Orthorhombic BiSbSe3 from first principles

This crystal was derived from Sb2Se3 (Pnma) by replacing 50% of the Sb by Bi in an ordered pattern.

Method
The geometry is from r2SCAN+D3(BJ) (our DFT code, 500 eV cutoff) under symmetry constraints. Values from the hybrid HSE06+D3(BJ) (our DFT code) follow a separate relaxation.

Computing times, on virtual CPUs of a shared AMD EPYC server
Method | k-points | One run
r2SCAN+D3(BJ) (our DFT code) | 2×5×2 | 1.7 min on 2 CPUs
r2SCAN+rVV10 (our DFT code) | 2×5×2 | 2.2 min on 2 CPUs
DD-r2SCANH (VASP) | 1×3×1 | not given
HSE06+D3(BJ) (our DFT code) | 2×4×2 | 3.2 min on 4 CPUs
One run is the wall time to compute the 20-atom cell from scratch, at fixed geometry with those k-points, plus any analysis of its bands, orbitals and charges, which differs between methods. One run of DD-r2SCANH (VASP) leaves out the run for its permittivity. Semilocal runs correct the energies, forces and stresses of HSE06+D3(BJ) (our DFT code) for a coarse k-mesh, and a single run's time leaves them out.

Spin-orbit coupling is left out of the properties listed below, though the crystal holds Bi and Sb. HSE06+D3(BJ) (our DFT code): In tests on layered crystals, this functional made a layer's own lattice about 1% too small, and put the layers about 3% too close. The HSE06+D3(BJ) k-mesh is coarse, which can put its gap about 0.05 eV off.

Structure
The crystal is orthorhombic (Pmn21). Its primitive cell in extended XYZ format, in Å:
20
Lattice="12.0578 0 0 0 4.0507 0 0 0 11.5262" pbc="T T T"
Se 0.626 1.013 7.336
Se 11.425 3.038 4.278
Se 5.403 3.038 1.573
Se 6.661 1.013 10.041
Se 2.51 1.013 3.571
Se 9.439 3.038 8.071
Se 3.519 3.038 9.334
Se 8.648 1.013 2.308
Se 4.509 1.013 6.336
Se 7.573 3.038 5.119
Se 1.52 3.038 0.572
Se 10.513 1.013 10.882
Bi 0.226 1.013 1.908
Bi 5.803 3.038 7.671
Bi 7.859 3.038 0.438
Bi 10.228 1.013 6.201
Sb 11.711 3.038 9.501
Sb 6.375 1.013 3.737
Sb 4.267 1.013 11.074
Sb 1.762 3.038 5.311

Properties
Band gap (eV): r2SCAN+D3(BJ) gives 0.99, HSE06+D3(BJ) gives 1.26
Formation energy (eV/atom): r2SCAN+D3(BJ) gives −0.353, HSE06+D3(BJ) gives −0.344
Volume per atom (Å³): r2SCAN+D3(BJ) gives 28.15, HSE06+D3(BJ) gives 26.12
Harmonic-mean electron mass (m_e): r2SCAN+D3(BJ) gives 0.338

In r2SCAN+D3(BJ) the gap is indirect; the valence edge is mainly Se p. BEEF-vdW in the program VASP disagrees on the volume per atom, giving 31.06 Å³.

Stability
At 0 K, r2SCAN+D3(BJ) finds no imaginary vibration at the zone centre, though rVV10 in our DFT code finds a vibration that is very soft or unstable. Its r2SCAN+D3(BJ) energy of mixing from Sb2Se3 and Bi2Se3 in the Pnma structure is +6 meV/atom.